Relaxed structures: MgSe

In MgSe, one Se atom in 24 was replaced by P, Ge or Sb. All runs used one cell of 48 atoms, in which the atoms and the lattice relaxed.

P substituting for Se in MgSe (P63mc), 1 in 24, spin-polarized, relaxed in r2SCAN:
{"group": "R3", "cell": {"a": 14.67, "c": 20.305}, "sites": [["Mg", "3a", 0, 0, 0.1669], ["Mg", "3a", 0, 0, 0.4993], ["Mg", "3a", 0, 0, 0.8353], ["Mg", "9b", 0, 0.6661, 0.334], ["Mg", "9b", 0.0014, 0.1669, 0.3321], ["Mg", "9b", 0.0024, 0.5016, 0.5009], ["Mg", "9b", 0.1661, 0.0009, 0.6671], ["Mg", "9b", 0.1664, 0.4992, 0.6711], ["Mg", "9b", 0.1665, 0.3337, 0.5007], ["Mg", "9b", 0.167, 0.8316, 0.1659], ["P", "3a", 0, 0, 0.0332], ["Se", "3a", 0, 0, 0.372], ["Se", "3a", 0, 0, 0.7082], ["Se", "9b", 0.0001, 0.6671, 0.5403], ["Se", "9b", 0.0002, 0.5001, 0.0401], ["Se", "9b", 0.0002, 0.1663, 0.5401], ["Se", "9b", 0.0005, 0.167, 0.2041], ["Se", "9b", 0.003, 0.5015, 0.3743], ["Se", "9b", 0.1668, 0.0008, 0.8759], ["Se", "9b", 0.1682, 0.3365, 0.0393]]}

P substituting for Se in MgSe (P63mc), 1 in 24, spin-polarized, relaxed in PBEsol:
{"group": "R3", "cell": {"a": 14.676, "c": 20.151}, "sites": [["Mg", "3a", 0, 0, 0.1641], ["Mg", "3a", 0, 0, 0.4993], ["Mg", "3a", 0, 0, 0.8366], ["Mg", "9b", 0.0002, 0.666, 0.3344], ["Mg", "9b", 0.0018, 0.1668, 0.3317], ["Mg", "9b", 0.0026, 0.5017, 0.5017], ["Mg", "9b", 0.166, 0.0012, 0.6676], ["Mg", "9b", 0.1664, 0.3336, 0.5011], ["Mg", "9b", 0.1669, 0.4996, 0.6725], ["Mg", "9b", 0.1672, 0.8315, 0.1658], ["P", "3a", 0, 0, 0.0328], ["Se", "3a", 0, 0, 0.3715], ["Se", "3a", 0, 0, 0.7086], ["Se", "9b", 0.0002, 0.1661, 0.5399], ["Se", "9b", 0.0003, 0.5001, 0.0398], ["Se", "9b", 0.0006, 0.6667, 0.2067], ["Se", "9b", 0.0008, 0.1669, 0.203], ["Se", "9b", 0.0034, 0.5016, 0.3743], ["Se", "9b", 0.1669, 0.001, 0.8763], ["Se", "9b", 0.1683, 0.3369, 0.0385]]}

Ge substituting for Se in MgSe (P63mc), 1 in 24, spin-polarized, relaxed in r2SCAN:
{"group": "R3", "cell": {"a": 14.689, "c": 20.403}, "sites": [["Ge", "3a", 0, 0, 0.7015], ["Mg", "3a", 0, 0, 0.1666], ["Mg", "3a", 0, 0, 0.5027], ["Mg", "3a", 0, 0, 0.8375], ["Mg", "9b", 0.0005, 0.5005, 0.1667], ["Mg", "9b", 0.0006, 0.5004, 0.8334], ["Mg", "9b", 0.0008, 0.6667, 0.3334], ["Mg", "9b", 0.0021, 0.167, 0.9999], ["Mg", "9b", 0.1586, 0.4919, 0.3339], ["Mg", "9b", 0.1659, 0.0019, 0.3338], ["Mg", "9b", 0.1669, 0.8323, 0.8334], ["Se", "3a", 0, 0, 0.0399], ["Se", "3a", 0, 0, 0.3756], ["Se", "9b", 0, 0.6668, 0.5402], ["Se", "9b", 0.0001, 0.1662, 0.2072], ["Se", "9b", 0.0004, 0.1678, 0.8731], ["Se", "9b", 0.0043, 0.5023, 0.0406], ["Se", "9b", 0.1657, 0.4986, 0.207], ["Se", "9b", 0.1658, 0.8324, 0.0401], ["Se", "9b", 0.1688, 0.831, 0.7071]]}

Ge substituting for Se in MgSe (P63mc), 1 in 24, spin-polarized, relaxed in PBEsol:
{"group": "R3", "cell": {"a": 14.689, "c": 20.287}, "sites": [["Ge", "3a", 0, 0, 0.7003], ["Mg", "3a", 0, 0, 0.1667], ["Mg", "3a", 0, 0, 0.5038], ["Mg", "3a", 0, 0, 0.8365], ["Mg", "9b", 0.0006, 0.5007, 0.1671], ["Mg", "9b", 0.0007, 0.5004, 0.8336], ["Mg", "9b", 0.0009, 0.6668, 0.3336], ["Mg", "9b", 0.0025, 0.1669, 0.9997], ["Mg", "9b", 0.1582, 0.4914, 0.3346], ["Mg", "9b", 0.1657, 0.0021, 0.3342], ["Mg", "9b", 0.167, 0.8322, 0.8336], ["Se", "3a", 0, 0, 0.0395], ["Se", "3a", 0, 0, 0.3761], ["Se", "9b", 0, 0.6666, 0.8733], ["Se", "9b", 0, 0.501, 0.7065], ["Se", "9b", 0.0001, 0.1661, 0.2071], ["Se", "9b", 0.0005, 0.1678, 0.8724], ["Se", "9b", 0.0046, 0.5026, 0.0405], ["Se", "9b", 0.1656, 0.4985, 0.2071], ["Se", "9b", 0.1689, 0.8307, 0.7067]]}

Sb substituting for Se in MgSe (P63mc), 1 in 24, spin-polarized, relaxed in r2SCAN:
{"group": "R3", "cell": {"a": 14.737, "c": 20.389}, "sites": [["Mg", "3a", 0, 0, 0.1658], ["Mg", "3a", 0, 0, 0.5033], ["Mg", "3a", 0, 0, 0.845], ["Mg", "9b", 0.0007, 0.5006, 0.8333], ["Mg", "9b", 0.0014, 0.6667, 0.3333], ["Mg", "9b", 0.0015, 0.5009, 0.1663], ["Mg", "9b", 0.0036, 0.1678, 0.0002], ["Mg", "9b", 0.1529, 0.486, 0.3343], ["Mg", "9b", 0.1653, 0.0033, 0.3336], ["Mg", "9b", 0.1668, 0.8313, 0.8333], ["Sb", "3a", 0, 0, 0.7003], ["Se", "3a", 0, 0, 0.0386], ["Se", "3a", 0, 0, 0.3761], ["Se", "9b", 0.0002, 0.1658, 0.2067], ["Se", "9b", 0.0002, 0.6663, 0.2065], ["Se", "9b", 0.0007, 0.1693, 0.873], ["Se", "9b", 0.0077, 0.504, 0.0402], ["Se", "9b", 0.1652, 0.8315, 0.0398], ["Se", "9b", 0.1654, 0.4978, 0.207], ["Se", "9b", 0.1703, 0.8295, 0.707]]}

Sb substituting for Se in MgSe (P63mc), 1 in 24, spin-polarized, relaxed in PBEsol:
{"group": "R3", "cell": {"a": 14.739, "c": 20.251}, "sites": [["Mg", "3a", 0, 0, 0.1773], ["Mg", "3a", 0, 0, 0.4988], ["Mg", "3a", 0, 0, 0.8382], ["Mg", "9b", 0.0008, 0.5005, 0.1669], ["Mg", "9b", 0.0016, 0.6669, 0.6668], ["Mg", "9b", 0.0017, 0.5011, 0.5001], ["Mg", "9b", 0.004, 0.1679, 0.3332], ["Mg", "9b", 0.1528, 0.4858, 0.6687], ["Mg", "9b", 0.165, 0.0035, 0.6674], ["Mg", "9b", 0.167, 0.8311, 0.1668], ["Sb", "3a", 0, 0, 0.033], ["Se", "3a", 0, 0, 0.3711], ["Se", "3a", 0, 0, 0.7102], ["Se", "9b", 0.0001, 0.6671, 0.8729], ["Se", "9b", 0.0003, 0.1656, 0.5398], ["Se", "9b", 0.0009, 0.1695, 0.2054], ["Se", "9b", 0.0082, 0.5043, 0.3734], ["Se", "9b", 0.1652, 0.8314, 0.3728], ["Se", "9b", 0.1654, 0.4977, 0.5406], ["Se", "9b", 0.1704, 0.8291, 0.0399]]}
